Relaxed structures: Ga3Al2Sb5

A uniaxial stress strained Ga3Al2Sb5 along [1-100]. Positive strain is tensile. Indices refer to the conventional cell of the ordered crystal (R3m). On the cubic axes of the simpler crystal in which Al and Ga aren't told apart, [1-100] is of the type <211>. The atoms and the rest of the lattice relaxed, so that the only stress is the imposed one.

Ga3Al2Sb5 (R3m), relaxed in PBEsol (VASP):
{"group": "R3m", "cell": {"a": 4.34, "c": 53.102}, "sites": [["Al", "3a", 0, 0, 0.4], ["Al", "3a", 0, 0, 0.5999], ["Ga", "3a", 0, 0, 0], ["Ga", "3a", 0, 0, 0.1998], ["Ga", "3a", 0, 0, 0.8002], ["Sb", "3a", 0, 0, 0.0499], ["Sb", "3a", 0, 0, 0.2497], ["Sb", "3a", 0, 0, 0.4504], ["Sb", "3a", 0, 0, 0.6501], ["Sb", "3a", 0, 0, 0.85]]}

Ga3Al2Sb5 (R3m), -1.5% uniaxial strain along [1-100], relaxed in PBEsol (VASP):
10
Lattice="-3.7007 -2.1819 -0.0122 0.001 -4.3622 -0.0008 1.2859 2.1779 17.7515" pbc="T T T"
Ga -3.695 -2.182 -0.008
Sb 0.001 0 2.652
Al -1.216 -2.182 3.552
Sb -1.22 -2.184 6.223
Ga -2.438 -4.365 7.106
Sb -2.443 -4.364 9.749
Ga 0.037 -0.001 10.639
Sb 0.032 -0.002 13.289
Al -1.185 -2.183 14.19
Sb -1.189 -2.185 16.86

Ga3Al2Sb5 (R3m), +1.5% uniaxial strain along [1-100], relaxed in PBEsol (VASP):
10
Lattice="-3.8134 -2.1612 0.0096 0.0011 -4.3207 -0.0008 1.2203 2.1572 17.6506" pbc="T T T"
Sb -0.002 -0.001 2.648
Al -1.287 -2.162 3.531
Sb -1.285 -2.163 6.203
Ga -2.568 -4.323 7.074
Sb -2.563 -4.322 9.72
Ga -0.034 -0.001 10.576
Sb -0.031 -0.002 13.229
Al -1.317 -2.163 14.114
Sb -1.314 -2.164 16.785
Ga 1.215 -2.163 17.647

Ga3Al2Sb5 (R3m), +3% uniaxial strain along [1-100], relaxed in PBEsol (VASP):
10
Lattice="-3.8697 -2.1526 0.0196 0.0011 -4.3035 -0.0008 1.1943 2.1486 17.5982" pbc="T T T"
Sb -0.003 -0.001 2.646
Al -1.321 -2.153 3.52
Sb -1.314 -2.153 6.192
Ga -2.628 -4.306 7.057
Sb -2.619 -4.305 9.703
Ga -0.064 -0.001 10.543
Sb -0.059 -0.003 13.199
Al -1.377 -2.155 14.074
Sb -1.372 -2.156 16.746
Ga 1.183 -2.155 17.59

Ga3Al2Sb5 (R3m), +3% uniaxial strain along [1-100], other dimensions held, relaxed in PBEsol (VASP):
10
Lattice="-3.8703 -2.1718 -0.0023 0 -4.34 -0.0023 1.2914 2.1732 17.6954" pbc="T T T"
Sb 0.01 0 2.658
Al -1.302 -2.171 3.53
Sb -1.279 -2.171 6.215
Ga -2.589 -4.341 7.077
Sb -2.568 -4.339 9.736
Ga -0.007 0.003 10.597
Sb 0.012 0.002 13.266
Al -1.301 -2.169 14.139
Sb -1.279 -2.168 16.823
Ga 1.281 -2.167 17.685
